Crystal record: InGa4AlN6 (R3)

This crystal was derived from InGa4AlP6 (R3; itself made from GaP by substitution) by replacing P by N.

We optimised the atoms and lattice with plane-wave PBEsol, keeping the symmetry. For comparison we relaxed it with the machine-learned potential PET-OMat-S+D3(BJ) and r2SCAN+D4.

Computing times, on virtual CPUs of a shared Intel Xeon (Granite Rapids) server
Method | k-points | One run
PBEsol | 4×4×4 | 39 s on 1 CPU
r2SCAN+D4 | 4×4×4 | 31 s on 1 CPU
PET-OMat-S+D3(BJ) | n/a | under 1 s on 1 CPU
One run is the wall time to compute the 12-atom cell from scratch, at fixed geometry with those k-points, plus any analysis of its bands, orbitals and charges, which differs between methods.

The crystal is trigonal (R3). Its primitive cell in extended XYZ format, in Å:
12
Lattice="0 3.2298 -5.2335 2.7971 -1.6149 -5.2335 -2.7971 -1.6149 -5.2335" pbc="T T T"
Al 0 0 -7.809
N 0 0 -15.113
N -1.004 1.461 -7.179
N 0 0 -4.681
N -0.763 -1.6 -7.179
N 0 0 -9.733
N 1.767 0.139 -7.179
Ga 0 0 -13.119
Ga 1.828 -0.02 -10.464
Ga -0.897 1.593 -10.464
Ga -0.931 -1.573 -10.464
In 0 0 -2.562

Property | Method and value
Band gap (eV) | PBEsol gives 1.69, r2SCAN+D4 gives 2.20
Formation energy (eV/atom) | PBEsol gives −0.614, PET-OMat-S+D3(BJ) gives −0.657, r2SCAN+D4 gives −0.761
Volume per atom (Å³) | PBEsol gives 11.82, PET-OMat-S+D3(BJ) gives 11.94, r2SCAN+D4 gives 11.71
Bulk modulus (GPa) | PET-OMat-S+D3(BJ) gives 169
Harmonic-mean electron mass (m_e) | PBEsol gives 0.168, r2SCAN+D4 gives 0.191
Harmonic-mean hole mass (m_e) | PBEsol gives 0.43, r2SCAN+D4 gives 0.48

In PBEsol the gap is direct; the valence edge is mainly N p; the conduction edge is mainly N s and Ga s.

At 0 K, PET-OMat-S+D3(BJ) finds no imaginary vibration at the zone centre.